Relaxed structures: CdInGaSe2Te2

In CdInGaSe2Te2, every In atom was replaced by Al, Sc or Tl. Each began in the structure of CdInGaSe2Te2, and the atoms and the lattice relaxed within its symmetry.

CdInGaSe2Te2 (C2), relaxed in OFR2 (VASP):
{"group": "C2", "cell": {"a": 8.457, "b": 11.353, "c": 6.078, "beta": 133.3}, "sites": [["Cd", "2a", 0, 0.9992, 0], ["Ga", "2b", 0, 0.2629, 0.5], ["In", "2a", 0, 0.5014, 0], ["Se", "4c", 0.239, 0.3617, 0.9869], ["Te", "4c", 0.2302, 0.6504, 0.4988]]}

CdAlGaSe2Te2 (C2), relaxed in PBEsol (our DFT code):
{"group": "C2", "cell": {"a": 8.259, "b": 11.217, "c": 5.908, "beta": 133.23}, "sites": [["Al", "2a", 0, 0.4978, 0], ["Cd", "2a", 0, 0.001, 0], ["Ga", "2b", 0, 0.2626, 0.5], ["Se", "4c", 0.2313, 0.3679, 0.9965], ["Te", "4c", 0.2138, 0.6452, 0.4732]]}

CdAlGaSe2Te2 (C2), relaxed in OFR2 (VASP):
{"group": "C2", "cell": {"a": 8.296, "b": 11.186, "c": 5.928, "beta": 133.25}, "sites": [["Al", "2a", 0, 0.4977, 0], ["Cd", "2a", 0, 0.0009, 0], ["Ga", "2b", 0, 0.2627, 0.5], ["Se", "4c", 0.2284, 0.3685, 0.9926], ["Te", "4c", 0.2161, 0.6447, 0.4719]]}

CdScGaSe2Te2 (C2), relaxed in PBEsol (our DFT code):
{"group": "C2", "cell": {"a": 8.56, "b": 11.426, "c": 6.026, "beta": 133.41}, "sites": [["Cd", "2a", 0, 0.9937, 0], ["Ga", "2b", 0, 0.2404, 0.5], ["Sc", "2a", 0, 0.5114, 0], ["Se", "4c", 0.2383, 0.1319, 0.9779], ["Te", "4c", 0.2425, 0.8515, 0.519]]}

CdScGaSe2Te2 (C2), relaxed in OFR2 (VASP):
{"group": "C2", "cell": {"a": 8.597, "b": 11.389, "c": 6.09, "beta": 133.57}, "sites": [["Cd", "2a", 0, 0.9949, 0], ["Ga", "2b", 0, 0.2398, 0.5], ["Sc", "2a", 0, 0.5098, 0], ["Se", "4c", 0.2378, 0.1318, 0.9738], ["Te", "4c", 0.2443, 0.8521, 0.5163]]}

CdTlGaSe2Te2 (C2), relaxed in PBEsol (our DFT code):
{"group": "C2", "cell": {"a": 8.461, "b": 11.397, "c": 6.089, "beta": 133.03}, "sites": [["Cd", "2a", 0, 0.9971, 0], ["Ga", "2b", 0, 0.2628, 0.5], ["Se", "4c", 0.2442, 0.3578, 0.9889], ["Te", "4c", 0.2333, 0.6534, 0.5129], ["Tl", "2a", 0, 0.5053, 0]]}

CdTlGaSe2Te2 (C2), relaxed in OFR2 (VASP):
{"group": "C2", "cell": {"a": 8.503, "b": 11.393, "c": 6.114, "beta": 133.11}, "sites": [["Cd", "2a", 0, 0.9969, 0], ["Ga", "2b", 0, 0.2632, 0.5], ["Se", "4c", 0.2417, 0.3585, 0.9851], ["Te", "4c", 0.2361, 0.6527, 0.5116], ["Tl", "2a", 0, 0.5053, 0]]}

CdTlGaSe2Te2 (C2), held on the lattice of CdInGaSe2Te2, relaxed in r2SCAN (our DFT code):
{"group": "C2", "cell": {"a": 8.574, "b": 11.463, "c": 6.158, "beta": 133.28}, "sites": [["Cd", "2a", 0, 0.9962, 0], ["Ga", "2b", 0, 0.2631, 0.5], ["Se", "4c", 0.2393, 0.36, 0.9807], ["Te", "4c", 0.2384, 0.6517, 0.5109], ["Tl", "2a", 0, 0.505, 0]]}

CdTlGaSe2Te2 (C2), held on the lattice of CdInGaSe2Te2, relaxed in PBEsol (our DFT code):
{"group": "C2", "cell": {"a": 8.42, "b": 11.37, "c": 6.057, "beta": 133.23}, "sites": [["Cd", "2a", 0, 0.9972, 0], ["Ga", "2b", 0, 0.2625, 0.5], ["Se", "4c", 0.2466, 0.3572, 0.9933], ["Te", "4c", 0.2314, 0.6543, 0.5127], ["Tl", "2a", 0, 0.5049, 0]]}

CdTlGaSe2Te2 (C2), held on the lattice of CdInGaSe2Te2, relaxed in OFR2 (VASP):
{"group": "C2", "cell": {"a": 8.457, "b": 11.351, "c": 6.077, "beta": 133.3}, "sites": [["Cd", "2a", 0, 0.997, 0], ["Ga", "2b", 0, 0.2627, 0.5], ["Se", "4c", 0.2442, 0.3578, 0.9896], ["Te", "4c", 0.234, 0.6537, 0.5114], ["Tl", "2a", 0, 0.5049, 0]]}
